Relaxed structures: TiO2

In TiO2, one O atom in 16 was replaced by N, P or Cl. All runs used one cell of 24 atoms, in which the atoms and the lattice relaxed.

N substituting for O in TiO2 (Pbcn), 1 in 16, spin-polarized, relaxed in PBEsol:
24
Lattice="-4.9121 -0.0121 4.5584 -4.8896 0.0245 -4.5343 -0.0042 -5.5309 4.5685" pbc="T T T"
O -5.306 -3.417 -1.181
O -5.291 -0.645 -1.03
Ti -3.67 -0.962 0.027
Ti -8.568 -0.892 -0.048
O -6.933 -0.652 1.049
O -2.066 -0.662 1.041
O -4.491 -4.853 1.073
O -6.92 -3.434 1.296
O -2.049 -3.41 1.255
O -4.506 -2.097 1.251
Ti -6.146 -1.806 2.246
Ti -8.624 -3.7 2.303
Ti -3.667 -3.728 2.32
Ti -1.243 -1.797 2.301
O -7.782 -2.092 3.308
O -2.873 -2.129 3.327
O -5.285 -3.409 3.365
O -2.858 -4.874 3.537
O -5.314 -0.675 3.52
O -7.725 -4.857 3.561
Ti -1.234 -4.577 4.586
Ti -6.136 -4.543 4.569
O -4.507 -4.88 5.615
N -4.475 -2.129 5.824

P substituting for O in TiO2 (Pbcn), 1 in 16, spin-polarized, relaxed in PBEsol:
24
Lattice="-5.0084 -0.1831 4.5846 -4.969 0.4422 -4.545 0.1264 -6.1523 4.9434" pbc="T T T"
O -5.401 -0.521 -1.065
O -5.117 -3.655 -0.801
Ti -8.709 -0.365 -0.086
Ti -3.895 -0.943 0.11
O -2.161 -0.693 0.987
O -7.085 -0.495 1.09
O -4.695 -2.036 1.276
O -4.445 -5.083 1.498
O -2.072 -3.689 1.581
O -6.789 -3.584 1.659
Ti -6.357 -1.769 2.207
Ti -1.525 -1.83 2.235
Ti -8.561 -3.902 2.722
Ti -3.506 -4.072 2.797
O -2.978 -2.299 3.384
O -7.949 -2.158 3.355
O -5.453 -0.816 3.542
O -7.579 -5.204 3.801
O -2.726 -5.268 3.875
O -5.052 -3.698 4.139
Ti -1.079 -5.139 4.879
Ti -6.112 -5.14 5.085
P -4.558 -2.832 5.525
O -4.41 -5.528 6.004
